Relaxed structures: ScAgCr2O8

One point defect at a time was put into ScAgCr2O8: O vacancy (2-fold site); O vacancy (3-fold site); Cr vacancy (site 1 of 2). The perfect cell has 36 atoms. Its lattice was held, and the atoms relaxed.

ScAgCr2O8 (I-4m2), relaxed in r2SCAN:
{"group": "I-4m2", "cell": {"a": 6.974, "c": 6.085}, "sites": [["Ag", "2a", 0, 0, 0], ["Cr", "2b", 0, 0, 0.5], ["Cr", "2d", 0, 0.5, 0.75], ["O", "8i", 0, 0.1965, 0.3495], ["O", "8i", 0, 0.321, 0.9271], ["Sc", "2c", 0, 0.5, 0.25]]}

A neutral O vacancy (2-fold site) in ScAgCr2O8 (I-4m2), 36-atom cell, spin-polarized, relaxed in r2SCAN:
35
Lattice="0 6.9742 0 6.9742 0 0 3.4871 3.4871 -9.1274" pbc="T T T"
Ag 3.487 3.803 -9.124
O 3.487 6.07 -8.824
O 6.974 5.618 -8.373
O 6.974 8.326 -8.228
O 3.487 8.476 -7.842
Sc 6.974 3.518 -7.665
Cr 3.487 6.814 -7.343
O 4.926 3.622 -7.006
O 9.022 3.622 -7.006
Cr 3.487 2.814 -6.674
O 4.726 6.628 -6.238
O 9.222 6.628 -6.238
Ag 6.974 6.999 -6.112
O 6.974 2.233 -5.691
O 6.974 4.769 -5.697
O 3.487 2.029 -5.129
Cr 6.974 3.51 -4.661
Sc 3.487 7.099 -4.466
O 5.638 6.929 -3.865
O 8.31 6.929 -3.865
O 5.729 3.523 -3.559
O 8.219 3.523 -3.559
Ag 3.487 3.592 -3.448
Cr 6.974 6.943 -2.938
O 3.487 5.733 -2.71
O 3.487 1.274 -2.533
O 6.974 1.4 -2.11
O 6.974 5.59 -1.964
Sc 6.974 3.487 -1.721
Cr 3.487 6.931 -1.55
O 2.127 3.603 -1.04
O 4.847 3.603 -1.04
O 2.226 6.901 -0.501
O 4.749 6.901 -0.501
Cr 3.487 3.534 -0.119

A neutral O vacancy (2-fold site) in ScAgCr2O8 (I-4m2), 36-atom cell, spin-polarized, relaxed in PBEsol:
35
Lattice="0 6.9451 0 6.9451 0 0 3.4725 3.4725 -9.0773" pbc="T T T"
O 3.473 6.044 -8.76
O 6.945 5.57 -8.328
O 6.945 8.286 -8.187
O 3.473 8.46 -7.771
Sc 6.945 3.504 -7.633
Cr 3.473 6.802 -7.287
O 4.905 3.646 -6.964
O 8.986 3.646 -6.964
Cr 3.473 2.837 -6.628
O 4.72 6.608 -6.2
O 9.17 6.608 -6.2
Ag 6.945 6.986 -6.073
O 6.945 2.23 -5.7
O 6.945 4.776 -5.676
O 3.473 2.033 -5.102
Cr 6.945 3.503 -4.649
Sc 3.473 7.059 -4.413
O 5.6 6.894 -3.846
O 8.29 6.894 -3.846
O 5.695 3.507 -3.544
O 8.195 3.507 -3.544
Ag 3.473 3.57 -3.453
Cr 6.945 6.906 -2.917
O 3.473 5.679 -2.701
O 3.473 1.25 -2.53
O 6.945 1.401 -2.093
O 6.945 5.546 -1.947
Sc 6.945 3.467 -1.719
Cr 3.473 6.878 -1.533
O 2.106 3.567 -1.044
O 4.839 3.567 -1.044
O 2.207 6.856 -0.477
O 4.739 6.856 -0.477
Cr 3.473 3.503 -0.126
Ag 6.945 0.327 -0.011

A neutral O vacancy (2-fold site) in ScAgCr2O8 (I-4m2), 36-atom cell, spin-polarized, relaxed in HSE06:
35
Lattice="0 7.0485 0 7.0485 0 0 3.5242 3.5242 -9.0597" pbc="T T T"
Ag 3.524 3.891 -9.057
O 3.524 6.196 -8.784
O 7.049 5.694 -8.331
O 7.049 8.407 -8.19
O 3.524 8.561 -7.774
Sc 7.049 3.531 -7.621
Cr 3.524 6.873 -7.278
O 4.946 3.595 -6.949
O 9.151 3.595 -6.949
Cr 3.524 2.812 -6.638
O 4.746 6.7 -6.159
O 9.351 6.7 -6.159
Ag 7.049 7.047 -6.078
O 7.049 4.757 -5.694
O 7.049 2.263 -5.636
O 3.524 2.057 -5.098
Cr 7.049 3.534 -4.637
Sc 3.524 7.195 -4.447
O 5.722 7.013 -3.805
O 8.376 7.013 -3.805
O 5.816 3.562 -3.556
O 8.281 3.562 -3.556
Ag 3.524 3.656 -3.419
Cr 7.049 7.025 -2.9
O 3.524 5.844 -2.686
O 3.524 1.28 -2.485
O 7.049 1.418 -2.102
O 7.049 5.663 -1.953
Sc 7.049 3.531 -1.711
Cr 3.524 7.02 -1.534
O 2.178 3.64 -1.033
O 4.87 3.64 -1.033
O 2.28 6.983 -0.489
O 4.769 6.983 -0.489
Cr 3.524 3.571 -0.123

A neutral O vacancy (3-fold site) in ScAgCr2O8 (I-4m2), 36-atom cell, spin-polarized, relaxed in r2SCAN:
35
Lattice="0 6.9742 0 6.9742 0 0 3.4871 3.4871 -9.1274" pbc="T T T"
Ag 3.487 9.721 -9.004
O 3.487 6.367 -8.634
O 6.974 5.675 -8.31
O 6.974 8.374 -8.21
Sc 6.974 3.496 -7.674
O 4.939 3.282 -7.208
O 9.009 3.282 -7.208
Cr 3.487 6.467 -6.995
Cr 3.487 3.399 -6.333
O 4.738 7.311 -6.334
O 9.21 7.311 -6.334
Ag 6.974 6.959 -6.062
O 3.487 5.109 -5.876
O 6.974 4.735 -5.731
O 6.974 2.209 -5.585
O 3.487 2.377 -4.962
Cr 6.974 3.508 -4.614
Sc 3.487 7.459 -4.363
O 5.64 7.093 -3.824
O 8.308 7.093 -3.824
O 5.736 3.526 -3.512
O 8.213 3.526 -3.512
Ag 3.487 3.844 -3.232
Cr 6.974 7.037 -2.88
O 3.487 5.956 -2.727
O 3.487 1.487 -2.47
O 6.974 5.603 -1.997
O 6.974 1.4 -1.925
Sc 6.974 3.463 -1.659
Cr 3.487 7.102 -1.527
O 2.114 3.659 -0.987
O 4.86 3.659 -0.987
O 2.217 7.016 -0.512
O 4.758 7.016 -0.512
Cr 3.487 3.578 -0.072

A neutral O vacancy (3-fold site) in ScAgCr2O8 (I-4m2), 36-atom cell, spin-polarized, relaxed in PBEsol:
35
Lattice="0 6.9451 0 6.9451 0 0 3.4725 3.4725 -9.0773" pbc="T T T"
Ag 3.473 9.253 -8.894
O 3.473 6.832 -8.582
O 6.945 5.559 -8.341
O 6.945 8.24 -8.136
Sc 6.945 3.392 -7.69
O 4.927 3.029 -7.213
O 8.963 3.029 -7.213
Cr 3.473 6.553 -6.943
Cr 3.473 3.289 -6.408
O 3.473 4.985 -6.233
O 4.729 7.237 -6.087
O 9.161 7.237 -6.087
Ag 6.945 6.914 -5.969
O 6.945 4.704 -5.813
O 6.945 2.181 -5.572
O 3.473 2.489 -4.918
Cr 6.945 3.515 -4.639
Sc 3.473 7.528 -4.292
O 5.613 7.236 -3.694
O 8.277 7.236 -3.694
O 5.704 3.566 -3.537
O 8.186 3.566 -3.537
Ag 3.473 3.896 -3.241
O 3.473 5.965 -2.778
Cr 6.945 7.125 -2.754
O 3.473 1.518 -2.384
O 6.945 5.627 -1.978
O 6.945 1.477 -1.736
Sc 6.945 3.518 -1.694
Cr 3.473 7.054 -1.513
O 2.105 3.641 -1.034
O 4.84 3.641 -1.034
O 2.202 6.909 -0.498
O 4.743 6.909 -0.498
Cr 3.473 3.502 -0.115

A neutral Cr vacancy (site 1 of 2) in ScAgCr2O8 (I-4m2), 36-atom cell, spin-polarized, relaxed in r2SCAN:
35
Lattice="0 6.9742 0 6.9742 0 0 3.4871 3.4871 -9.1274" pbc="T T T"
Ag 3.469 3.519 -8.709
O 3.65 5.733 -8.703
O 3.379 8.252 -8.642
O 6.949 8.453 -8.335
O 6.747 5.765 -8.248
Sc 6.694 3.579 -7.657
Cr 3.373 6.957 -7.6
O 4.891 3.442 -7.269
O 8.938 6.77 -6.865
O 9.141 3.102 -6.596
O 4.463 7.09 -6.348
Ag 6.788 6.931 -6.101
O 2.707 2.308 -5.864
O 6.99 4.669 -5.691
O 6.787 2.162 -5.576
O 3.507 4.869 -4.826
Cr 6.924 3.444 -4.586
Sc 3.681 6.651 -4.346
O 5.842 6.862 -3.927
O 1.559 6.975 -3.861
O 8.246 3.368 -3.597
Ag 3.507 3.358 -3.491
O 5.72 3.539 -3.432
Cr 7.163 6.943 -2.95
O 3.736 1.311 -2.67
O 3.813 5.756 -2.323
O 7.037 1.35 -2.061
O 7.137 5.597 -2.004
Sc 6.993 3.474 -1.506
Cr 3.698 7.136 -1.464
O 2.141 3.598 -1.114
O 4.863 3.427 -0.925
O 2.31 7.155 -0.623
O 4.845 0.257 -0.269
Cr 3.446 3.584 -0.099

A neutral Cr vacancy (site 1 of 2) in ScAgCr2O8 (I-4m2), 36-atom cell, spin-polarized, relaxed in PBEsol (doubtful):
35
Lattice="0 6.9451 0 6.9451 0 0 3.4725 3.4725 -9.0773" pbc="T T T"
O 3.594 5.729 -8.655
Ag 3.345 3.549 -8.572
O 3.362 8.234 -8.592
O 6.907 8.434 -8.308
O 6.731 5.74 -8.189
Sc 6.65 3.554 -7.62
Cr 3.362 6.955 -7.533
O 4.838 3.428 -7.289
O 8.913 6.786 -6.739
O 9.138 3.092 -6.558
O 4.5 7.042 -6.317
Ag 6.779 6.895 -6.061
O 2.766 2.293 -5.833
O 6.943 4.655 -5.673
O 6.762 9.092 -5.623
O 3.498 4.851 -4.773
Cr 6.904 3.407 -4.587
Sc 3.663 6.629 -4.335
O 5.819 6.845 -3.913
O 1.569 6.938 -3.81
O 8.237 3.322 -3.608
Ag 3.505 3.3 -3.521
O 5.694 3.474 -3.429
Cr 7.132 6.902 -2.916
O 3.726 1.329 -2.678
O 3.814 5.743 -2.306
O 7.001 1.339 -2.019
O 7.086 5.539 -1.994
Sc 6.942 3.444 -1.476
Cr 3.695 7.127 -1.458
O 2.109 3.566 -1.113
O 4.841 3.417 -0.936
O 2.296 7.144 -0.633
O 4.836 0.267 -0.234
Cr 3.422 3.57 -0.107

A neutral Cr vacancy (site 1 of 2) in ScAgCr2O8 (I-4m2), 36-atom cell, spin-polarized, relaxed in HSE06:
35
Lattice="0 7.0485 0 7.0485 0 0 3.5242 3.5242 -9.0597" pbc="T T T"
Ag 3.471 3.572 -8.678
O 3.686 5.833 -8.727
O 3.419 8.32 -8.567
O 6.996 8.628 -8.256
O 6.778 5.924 -8.192
Sc 6.697 3.756 -7.728
Cr 3.408 7.004 -7.591
O 4.912 3.529 -7.282
O 9.056 6.798 -6.901
O 9.225 2.909 -6.47
O 4.472 7.105 -6.334
Ag 6.886 6.911 -6.042
O 2.781 2.228 -5.712
O 7.073 4.503 -5.726
O 6.813 2.029 -5.196
O 3.543 4.9 -4.791
Cr 6.998 3.422 -4.484
Sc 3.758 6.684 -4.336
O 5.929 6.793 -3.885
O 1.585 6.993 -3.828
O 8.321 3.439 -3.52
Ag 3.571 3.439 -3.423
O 5.827 3.671 -3.339
Cr 7.257 6.99 -2.949
O 3.841 1.318 -2.73
O 3.845 5.874 -2.293
O 7.101 1.334 -2.136
O 7.261 5.705 -1.935
Sc 7.112 3.585 -1.506
Cr 3.75 7.272 -1.505
O 2.178 3.734 -1.088
O 4.853 3.558 -0.881
O 2.354 0.308 -0.714
O 4.848 0.327 -0.289
Cr 3.461 3.724 -0.071
